Relaxed structures: C4H9As7

In C4H9As7, every As atom was replaced by P or Sb. Each began in the structure of C4H9As7, and the atoms and the lattice relaxed within its symmetry.

C4H9As7 (P21/m), unstable to distortion according to a learned potential, relaxed in r2SCAN+D3(BJ) (doubtful: the result may have an error that comes from the set-up or the analysis):
{"group": "P2_1/m", "cell": {"a": 9.404, "b": 5.797, "c": 11.199, "beta": 93.77}, "sites": [["As", "2e", 0.064, 0.75, 0.5926], ["As", "2e", 0.0788, 0.75, 0.0732], ["As", "2e", 0.0997, 0.25, 0.2549], ["As", "2e", 0.1068, 0.25, 0.5821], ["As", "2e", 0.3244, 0.25, 0.4876], ["As", "2e", 0.3466, 0.25, 0.2789], ["As", "2e", 0.3835, 0.75, 0.233], ["C", "2e", 0.2733, 0.75, 0.0854], ["C", "2e", 0.3529, 0.75, 0.9758], ["C", "4f", 0.2944, 0.6213, 0.8649], ["H", "2e", 0.0386, 0.25, 0.1268], ["H", "2e", 0.055, 0.75, 0.2056], ["H", "2e", 0.2616, 0.75, 0.3143], ["H", "2e", 0.4587, 0.25, 0.5674], ["H", "2e", 0.4683, 0.75, 0.9902], ["H", "4f", 0.1945, 0.5315, 0.8735], ["H", "4f", 0.3696, 0.5328, 0.8118]]}

C4H9As7 (P21/m), unstable to distortion according to a learned potential, relaxed in rVV10 (doubtful: the result may have an error that comes from the set-up or the analysis):
{"group": "P2_1/m", "cell": {"a": 9.508, "b": 5.896, "c": 11.207, "beta": 92.98}, "sites": [["As", "2e", 0.0634, 0.75, 0.595], ["As", "2e", 0.0845, 0.75, 0.0902], ["As", "2e", 0.1036, 0.25, 0.5858], ["As", "2e", 0.1117, 0.25, 0.2501], ["As", "2e", 0.3276, 0.25, 0.4909], ["As", "2e", 0.3615, 0.25, 0.2769], ["As", "2e", 0.4073, 0.75, 0.2175], ["C", "2e", 0.2792, 0.75, 0.0802], ["C", "2e", 0.3436, 0.75, 0.9623], ["C", "4f", 0.2738, 0.6224, 0.8563], ["H", "2e", 0.0562, 0.25, 0.1193], ["H", "2e", 0.0833, 0.75, 0.2276], ["H", "2e", 0.2963, 0.75, 0.3122], ["H", "2e", 0.459, 0.75, 0.9657], ["H", "2e", 0.4602, 0.25, 0.5737], ["H", "4f", 0.1767, 0.5327, 0.874], ["H", "4f", 0.3421, 0.5344, 0.7963]]}

C4H9As7 (P21/m), unstable to distortion according to a learned potential, relaxed in r2SCAN+D4 (doubtful: the result may have an error that comes from the set-up or the analysis):
{"group": "P2_1/m", "cell": {"a": 9.422, "b": 5.811, "c": 11.371, "beta": 94.3}, "sites": [["As", "2e", 0.065, 0.75, 0.5922], ["As", "2e", 0.0784, 0.75, 0.0705], ["As", "2e", 0.096, 0.25, 0.2573], ["As", "2e", 0.1077, 0.25, 0.5797], ["As", "2e", 0.3235, 0.25, 0.4861], ["As", "2e", 0.3429, 0.25, 0.2806], ["As", "2e", 0.3788, 0.75, 0.2378], ["C", "2e", 0.2725, 0.75, 0.0894], ["C", "2e", 0.3564, 0.75, 0.9845], ["C", "4f", 0.3025, 0.6216, 0.8735], ["H", "2e", 0.0339, 0.25, 0.1312], ["H", "2e", 0.0494, 0.75, 0.1997], ["H", "2e", 0.2546, 0.75, 0.3143], ["H", "2e", 0.4588, 0.25, 0.5645], ["H", "2e", 0.4712, 0.75, 0.0025], ["H", "4f", 0.2021, 0.5323, 0.878], ["H", "4f", 0.38, 0.5333, 0.8241]]}

C4H9As7 (P21/m), unstable to distortion according to a learned potential, relaxed in HSE06+D3(BJ) (doubtful: the result may have an error that comes from the set-up or the analysis):
{"group": "P2_1/m", "cell": {"a": 9.263, "b": 5.682, "c": 11.044, "beta": 93.33}, "sites": [["As", "2e", 0.0686, 0.75, 0.5911], ["As", "2e", 0.0768, 0.75, 0.0805], ["As", "2e", 0.0992, 0.25, 0.2542], ["As", "2e", 0.1039, 0.25, 0.584], ["As", "2e", 0.3249, 0.25, 0.4883], ["As", "2e", 0.3488, 0.25, 0.2774], ["As", "2e", 0.385, 0.75, 0.2357], ["C", "2e", 0.2729, 0.75, 0.0878], ["C", "2e", 0.3522, 0.75, 0.9756], ["C", "4f", 0.2923, 0.619, 0.8647], ["H", "2e", 0.0387, 0.25, 0.1246], ["H", "2e", 0.0562, 0.75, 0.2156], ["H", "2e", 0.2621, 0.75, 0.3199], ["H", "2e", 0.46, 0.25, 0.5695], ["H", "2e", 0.4693, 0.75, 0.9889], ["H", "4f", 0.1911, 0.5273, 0.8747], ["H", "4f", 0.3678, 0.5285, 0.8097]]}

C4H9P7 (P21/m), unstable to distortion according to a learned potential, relaxed in r2SCAN+D3(BJ) (doubtful: the result may have an error that comes from the set-up or the analysis):
{"group": "P2_1/m", "cell": {"a": 8.516, "b": 5.462, "c": 12.03, "beta": 99.23}, "sites": [["C", "2e", 0.2295, 0.75, 0.0448], ["C", "2e", 0.3322, 0.75, 0.9567], ["C", "4f", 0.2862, 0.6137, 0.8462], ["H", "2e", 0.0274, 0.25, 0.8908], ["H", "2e", 0.1051, 0.25, 0.1936], ["H", "2e", 0.187, 0.75, 0.2364], ["H", "2e", 0.459, 0.75, 0.9888], ["H", "2e", 0.4666, 0.25, 0.6264], ["H", "4f", 0.1725, 0.521, 0.8332], ["H", "4f", 0.3808, 0.5189, 0.8137], ["P", "2e", 0.0168, 0.75, 0.0012], ["P", "2e", 0.0319, 0.75, 0.5908], ["P", "2e", 0.1108, 0.25, 0.5775], ["P", "2e", 0.1508, 0.25, 0.3124], ["P", "2e", 0.3223, 0.75, 0.1812], ["P", "2e", 0.3405, 0.25, 0.5354], ["P", "2e", 0.3961, 0.25, 0.3723]]}

C4H9P7 (P21/m), unstable to distortion according to a learned potential, relaxed in rVV10 (doubtful: the result may have an error that comes from the set-up or the analysis):
{"group": "P2_1/m", "cell": {"a": 8.54, "b": 5.617, "c": 12.018, "beta": 98.84}, "sites": [["C", "2e", 0.2313, 0.75, 0.0464], ["C", "2e", 0.3354, 0.75, 0.958], ["C", "4f", 0.2913, 0.6165, 0.8467], ["H", "2e", 0.0274, 0.25, 0.8885], ["H", "2e", 0.1166, 0.25, 0.1919], ["H", "2e", 0.1878, 0.75, 0.2401], ["H", "2e", 0.4621, 0.75, 0.9906], ["H", "2e", 0.4716, 0.25, 0.6308], ["H", "4f", 0.1775, 0.5248, 0.8329], ["H", "4f", 0.3869, 0.5234, 0.8143], ["P", "2e", 0.0182, 0.75, 0.0023], ["P", "2e", 0.026, 0.75, 0.5926], ["P", "2e", 0.1139, 0.25, 0.579], ["P", "2e", 0.1611, 0.25, 0.3114], ["P", "2e", 0.3241, 0.75, 0.1841], ["P", "2e", 0.347, 0.25, 0.5379], ["P", "2e", 0.4083, 0.25, 0.3736]]}

C4H9P7 (P21/m), unstable to distortion according to a learned potential, relaxed in HSE06+D3(BJ) (doubtful: the result may have an error that comes from the set-up or the analysis):
{"group": "P2_1/m", "cell": {"a": 8.379, "b": 5.381, "c": 11.87, "beta": 98.92}, "sites": [["C", "2e", 0.2299, 0.75, 0.047], ["C", "2e", 0.336, 0.75, 0.9588], ["C", "4f", 0.2918, 0.6123, 0.8474], ["H", "2e", 0.0324, 0.25, 0.89], ["H", "2e", 0.1044, 0.25, 0.1923], ["H", "2e", 0.1796, 0.75, 0.2389], ["H", "2e", 0.4641, 0.75, 0.992], ["H", "2e", 0.4674, 0.25, 0.6292], ["H", "4f", 0.1764, 0.5184, 0.8332], ["H", "4f", 0.3883, 0.516, 0.8148], ["P", "2e", 0.0148, 0.75, 0.0013], ["P", "2e", 0.0363, 0.75, 0.5905], ["P", "2e", 0.1075, 0.25, 0.5792], ["P", "2e", 0.1503, 0.25, 0.3122], ["P", "2e", 0.319, 0.75, 0.185], ["P", "2e", 0.3409, 0.25, 0.5366], ["P", "2e", 0.3983, 0.25, 0.3724]]}

C4H9Sb7 (P21/m), unstable to distortion according to a learned potential, relaxed in rVV10 (doubtful: the cells may differ in a second way, such as a distortion that only some of them made, so their differences needn't come from the stated change):
{"group": "P2_1/m", "cell": {"a": 9.022, "b": 5.973, "c": 14.09, "beta": 100.58}, "sites": [["C", "2e", 0.3244, 0.75, 0.1431], ["C", "2e", 0.3649, 0.75, 0.0475], ["C", "4f", 0.2688, 0.6257, 0.9618], ["H", "2e", 0.0969, 0.25, 0.0526], ["H", "2e", 0.1401, 0.75, 0.2854], ["H", "2e", 0.3759, 0.75, 0.3504], ["H", "2e", 0.434, 0.25, 0.5127], ["H", "2e", 0.4856, 0.75, 0.0451], ["H", "4f", 0.1705, 0.5361, 0.9766], ["H", "4f", 0.3326, 0.5397, 0.914], ["Sb", "2e", 0.0869, 0.75, 0.1611], ["Sb", "2e", 0.0973, 0.25, 0.6056], ["Sb", "2e", 0.1226, 0.25, 0.1793], ["Sb", "2e", 0.1907, 0.75, 0.5258], ["Sb", "2e", 0.2523, 0.25, 0.4435], ["Sb", "2e", 0.4482, 0.25, 0.2117], ["Sb", "2e", 0.4997, 0.25, 0.73]]}

C4H9Sb7 (P21/m), unstable to distortion according to a learned potential, relaxed in r2SCAN+D4 (doubtful: the cells may differ in a second way, such as a distortion that only some of them made, so their differences needn't come from the stated change):
{"group": "P2_1/m", "cell": {"a": 9.121, "b": 5.858, "c": 14.158, "beta": 100.48}, "sites": [["C", "2e", 0.3221, 0.75, 0.1421], ["C", "2e", 0.3587, 0.75, 0.0463], ["C", "4f", 0.2622, 0.6241, 0.9629], ["H", "2e", 0.0967, 0.25, 0.0553], ["H", "2e", 0.1443, 0.75, 0.2848], ["H", "2e", 0.3825, 0.75, 0.3466], ["H", "2e", 0.4208, 0.25, 0.5152], ["H", "2e", 0.4766, 0.75, 0.0423], ["H", "4f", 0.1657, 0.5349, 0.9787], ["H", "4f", 0.3231, 0.5361, 0.9148], ["Sb", "2e", 0.0923, 0.75, 0.1629], ["Sb", "2e", 0.0946, 0.25, 0.6022], ["Sb", "2e", 0.128, 0.25, 0.1794], ["Sb", "2e", 0.1833, 0.75, 0.5258], ["Sb", "2e", 0.2452, 0.25, 0.4454], ["Sb", "2e", 0.4425, 0.25, 0.2037], ["Sb", "2e", 0.4974, 0.75, 0.2638]]}

C4H9Sb7 (P21/m), unstable to distortion according to a learned potential, relaxed in HSE06+D3(BJ) (doubtful: the cells may differ in a second way, such as a distortion that only some of them made, so their differences needn't come from the stated change):
{"group": "P2_1/m", "cell": {"a": 8.763, "b": 5.771, "c": 13.574, "beta": 100.69}, "sites": [["C", "2e", 0.3262, 0.75, 0.146], ["C", "2e", 0.3666, 0.75, 0.047], ["C", "4f", 0.2666, 0.6227, 0.9604], ["H", "2e", 0.0913, 0.25, 0.0518], ["H", "2e", 0.1446, 0.75, 0.2922], ["H", "2e", 0.3758, 0.75, 0.3576], ["H", "2e", 0.4351, 0.25, 0.5086], ["H", "2e", 0.4894, 0.75, 0.0439], ["H", "4f", 0.1669, 0.531, 0.977], ["H", "4f", 0.3293, 0.5348, 0.9098], ["Sb", "2e", 0.087, 0.75, 0.1653], ["Sb", "2e", 0.0966, 0.25, 0.6053], ["Sb", "2e", 0.1204, 0.25, 0.1814], ["Sb", "2e", 0.1925, 0.75, 0.5277], ["Sb", "2e", 0.2492, 0.25, 0.4406], ["Sb", "2e", 0.4462, 0.25, 0.2137], ["Sb", "2e", 0.498, 0.25, 0.7243]]}

C4H9P7 (P21/m), held on the lattice of C4H9As7, relaxed in r2SCAN+D3(BJ) (doubtful: the result may have an error that comes from the set-up or the analysis):
{"group": "P2_1/m", "cell": {"a": 9.389, "b": 5.8, "c": 11.233, "beta": 93.94}, "sites": [["C", "2e", 0.2482, 0.75, 0.0877], ["C", "2e", 0.3542, 0.75, 0.995], ["C", "4f", 0.3241, 0.6215, 0.8781], ["H", "2e", 0.0082, 0.75, 0.1521], ["H", "2e", 0.0274, 0.25, 0.15], ["H", "2e", 0.1951, 0.75, 0.2973], ["H", "2e", 0.4368, 0.25, 0.5407], ["H", "2e", 0.4651, 0.75, 0.029], ["H", "4f", 0.2225, 0.5326, 0.8674], ["H", "4f", 0.4126, 0.5338, 0.8408], ["P", "2e", 0.0412, 0.75, 0.5887], ["P", "2e", 0.07, 0.75, 0.0403], ["P", "2e", 0.092, 0.25, 0.2692], ["P", "2e", 0.1159, 0.25, 0.5621], ["P", "2e", 0.3064, 0.25, 0.4715], ["P", "2e", 0.3176, 0.25, 0.2847], ["P", "2e", 0.3229, 0.75, 0.2371]]}

C4H9P7 (P21/m), held on the lattice of C4H9As7, relaxed in rVV10 (doubtful: the result may have an error that comes from the set-up or the analysis):
{"group": "P2_1/m", "cell": {"a": 9.555, "b": 5.894, "c": 11.179, "beta": 92.84}, "sites": [["C", "2e", 0.258, 0.75, 0.0862], ["C", "2e", 0.3605, 0.75, 0.9892], ["C", "4f", 0.329, 0.6226, 0.8716], ["H", "2e", 0.0237, 0.75, 0.1606], ["H", "2e", 0.0415, 0.25, 0.1481], ["H", "2e", 0.211, 0.75, 0.3001], ["H", "2e", 0.4374, 0.25, 0.545], ["H", "2e", 0.4706, 0.75, 0.0205], ["H", "4f", 0.2285, 0.5347, 0.8635], ["H", "4f", 0.4155, 0.5345, 0.8318], ["P", "2e", 0.0345, 0.75, 0.5897], ["P", "2e", 0.0805, 0.75, 0.0443], ["P", "2e", 0.1032, 0.25, 0.2676], ["P", "2e", 0.1173, 0.25, 0.5647], ["P", "2e", 0.31, 0.25, 0.4743], ["P", "2e", 0.3271, 0.25, 0.2844], ["P", "2e", 0.3362, 0.75, 0.2351]]}

C4H9P7 (P21/m), held on the lattice of C4H9As7, relaxed in HSE06+D3(BJ) (doubtful: the result may have an error that comes from the set-up or the analysis):
{"group": "P2_1/m", "cell": {"a": 9.254, "b": 5.685, "c": 11.075, "beta": 93.35}, "sites": [["C", "2e", 0.2475, 0.75, 0.0919], ["C", "2e", 0.3546, 0.75, 0.997], ["C", "4f", 0.324, 0.6194, 0.8793], ["H", "2e", 0.0059, 0.75, 0.1597], ["H", "2e", 0.0274, 0.25, 0.1512], ["H", "2e", 0.1919, 0.75, 0.3041], ["H", "2e", 0.4366, 0.25, 0.5453], ["H", "2e", 0.4669, 0.75, 0.0304], ["H", "4f", 0.2211, 0.5286, 0.8693], ["H", "4f", 0.4133, 0.5299, 0.8402], ["P", "2e", 0.048, 0.75, 0.5862], ["P", "2e", 0.0683, 0.75, 0.0457], ["P", "2e", 0.0905, 0.25, 0.2712], ["P", "2e", 0.1103, 0.25, 0.5665], ["P", "2e", 0.3054, 0.25, 0.475], ["P", "2e", 0.3181, 0.25, 0.2863], ["P", "2e", 0.3221, 0.75, 0.2433]]}
